Relaxed structures: BaGa4

In BaGa4, one Ga atom in 20 (4-fold site) was replaced by Ge or Pb. All runs used one cell of 25 atoms, in which the atoms and the lattice relaxed.

BaGa4 (I4/mmm), relaxed in HSEsol:
{"group": "I4/mmm", "cell": {"a": 4.499, "c": 10.715}, "sites": [["Ba", "2a", 0, 0, 0], ["Ga", "4d", 0, 0.5, 0.25], ["Ga", "4e", 0, 0, 0.3803]]}

Ge substituting for Ga (4-fold site) in BaGa4 (I4/mmm), 1 in 20, relaxed in r2SCAN:
{"group": "I-4", "cell": {"a": 10.246, "c": 10.678}, "sites": [["Ba", "2a", 0, 0, 0], ["Ba", "8g", 0.1003, 0.6999, 0.5027], ["Ga", "2c", 0, 0.5, 0.25], ["Ga", "4e", 0, 0, 0.3788], ["Ga", "8g", 0.0972, 0.2022, 0.2513], ["Ga", "8g", 0.0993, 0.6979, 0.1198], ["Ga", "8g", 0.1013, 0.7027, 0.8753], ["Ga", "8g", 0.1023, 0.1961, 0.7502], ["Ge", "2d", 0, 0.5, 0.75]]}

Ge substituting for Ga (4-fold site) in BaGa4 (I4/mmm), 1 in 20, relaxed in PBEsol:
{"group": "I-4", "cell": {"a": 10.158, "c": 10.548}, "sites": [["Ba", "2a", 0, 0, 0], ["Ba", "8g", 0.1003, 0.6999, 0.5025], ["Ga", "2c", 0, 0.5, 0.25], ["Ga", "4e", 0, 0, 0.3789], ["Ga", "8g", 0.0972, 0.2022, 0.2513], ["Ga", "8g", 0.0993, 0.6981, 0.1193], ["Ga", "8g", 0.1013, 0.7029, 0.8757], ["Ga", "8g", 0.1021, 0.1968, 0.7502], ["Ge", "2d", 0, 0.5, 0.75]]}

Ge substituting for Ga (4-fold site) in BaGa4 (I4/mmm), 1 in 20, relaxed in HSE06:
{"group": "I-4", "cell": {"a": 10.244, "c": 10.781}, "sites": [["Ba", "2a", 0, 0, 0], ["Ba", "8g", 0.1003, 0.7, 0.5026], ["Ga", "2c", 0, 0.5, 0.25], ["Ga", "4e", 0, 0, 0.3801], ["Ga", "8g", 0.0973, 0.2023, 0.2513], ["Ga", "8g", 0.0991, 0.6978, 0.1183], ["Ga", "8g", 0.101, 0.7025, 0.8763], ["Ga", "8g", 0.1024, 0.1961, 0.7503], ["Ge", "2d", 0, 0.5, 0.75]]}

Ge substituting for Ga (4-fold site) in BaGa4 (I4/mmm), 1 in 20, relaxed in HSEsol:
{"group": "I-4", "cell": {"a": 10.111, "c": 10.633}, "sites": [["Ba", "2a", 0, 0, 0], ["Ba", "8g", 0.1003, 0.7, 0.5027], ["Ga", "2c", 0, 0.5, 0.25], ["Ga", "4e", 0, 0, 0.38], ["Ga", "8g", 0.0973, 0.2023, 0.2514], ["Ga", "8g", 0.099, 0.6977, 0.1181], ["Ga", "8g", 0.1011, 0.7028, 0.8765], ["Ga", "8g", 0.1025, 0.1962, 0.7503], ["Ge", "2d", 0, 0.5, 0.75]]}

Pb substituting for Ga (4-fold site) in BaGa4 (I4/mmm), 1 in 20, relaxed in r2SCAN:
{"group": "I-4", "cell": {"a": 10.335, "c": 10.769}, "sites": [["Ba", "2a", 0, 0, 0], ["Ba", "8g", 0.0996, 0.7009, 0.4984], ["Ga", "2c", 0, 0.5, 0.25], ["Ga", "4e", 0, 0, 0.3792], ["Ga", "8g", 0.0952, 0.201, 0.2516], ["Ga", "8g", 0.1006, 0.1966, 0.7498], ["Ga", "8g", 0.1019, 0.6994, 0.123], ["Ga", "8g", 0.1072, 0.7141, 0.8822], ["Pb", "2d", 0, 0.5, 0.75]]}

Pb substituting for Ga (4-fold site) in BaGa4 (I4/mmm), 1 in 20, relaxed in PBEsol:
{"group": "I-4", "cell": {"a": 10.242, "c": 10.651}, "sites": [["Ba", "2a", 0, 0, 0], ["Ba", "8g", 0.0997, 0.701, 0.4979], ["Ga", "2c", 0, 0.5, 0.25], ["Ga", "4e", 0, 0, 0.3794], ["Ga", "8g", 0.0952, 0.2008, 0.252], ["Ga", "8g", 0.1004, 0.1974, 0.7498], ["Ga", "8g", 0.1017, 0.6992, 0.123], ["Ga", "8g", 0.1071, 0.7144, 0.8829], ["Pb", "2d", 0, 0.5, 0.75]]}

Pb substituting for Ga (4-fold site) in BaGa4 (I4/mmm), 1 in 20, relaxed in HSE06:
{"group": "I-4", "cell": {"a": 10.335, "c": 10.871}, "sites": [["Ba", "2a", 0, 0, 0], ["Ba", "8g", 0.0995, 0.7008, 0.4984], ["Ga", "2c", 0, 0.5, 0.25], ["Ga", "4e", 0, 0, 0.3805], ["Ga", "8g", 0.0954, 0.2009, 0.2518], ["Ga", "8g", 0.1006, 0.1966, 0.7498], ["Ga", "8g", 0.1018, 0.6993, 0.1217], ["Ga", "8g", 0.107, 0.7136, 0.8829], ["Pb", "2d", 0, 0.5, 0.75]]}

Pb substituting for Ga (4-fold site) in BaGa4 (I4/mmm), 1 in 20, relaxed in HSEsol:
{"group": "I-4", "cell": {"a": 10.195, "c": 10.727}, "sites": [["Ba", "2a", 0, 0, 0], ["Ba", "8g", 0.0996, 0.7008, 0.4987], ["Ga", "2c", 0, 0.5, 0.25], ["Ga", "4e", 0, 0, 0.3805], ["Ga", "8g", 0.0953, 0.2011, 0.252], ["Ga", "8g", 0.101, 0.1965, 0.7497], ["Ga", "8g", 0.1015, 0.699, 0.1214], ["Ga", "8g", 0.1067, 0.7138, 0.883], ["Pb", "2d", 0, 0.5, 0.75]]}
